Computed properties of PdSi2 (P63/mmc)

PdSi2 was modelled from PdNi2 (P63/mmc; itself made from Ni2In by substitution) by replacing Ni by Si.

Structure relaxed by PBE in the program VASP. Relaxed separately: the machine-learned potential PET-OMat-S.

Computing times, on virtual CPUs of a shared server
Method | k-points | One run
PBE (VASP) | 11×11×8 | 55 s on 1 CPU
TPSS (VASP) | 11×11×8 | 5.1 min on 2 CPUs
PET-OMat-S | n/a | under 1 s on 1 CPU
One run is the wall time to compute the 6-atom cell from scratch, at fixed geometry with those k-points, plus any analysis of its bands, orbitals and charges, which differs between methods.

A machine-learned potential finds that this structure, once disturbed, distorts and gains at least 273 meV per atom. The density of states is a broadened average over interpolated bands, and can be 20% or more from the value at the Fermi level itself.

Property | PBE | PET-OMat-S
Formation energy (eV/atom) | 0.128 | 0.128
Volume per atom (Å³) | 15.32 | 15.44
Density of states at E_F (states/eV per atom) | 0.43 | n/a

It has no band gap in PBE.

At 0 K, PET-OMat-S finds it unstable, with imaginary vibration at the zone centre (down to 123i cm⁻¹). In PBE it is unstable against its elements.

The crystal is hexagonal (P63/mmc). Its primitive cell in extended XYZ format, in Å:
6
Lattice="4.4363 0 0 -2.2181 3.8419 0 0 0 5.3918" pbc="T T T"
Si 0 0 2.696
Si 0 0 0
Si 2.218 1.281 4.044
Si 0 2.561 1.348
Pd 2.218 1.281 1.348
Pd 0 2.561 4.044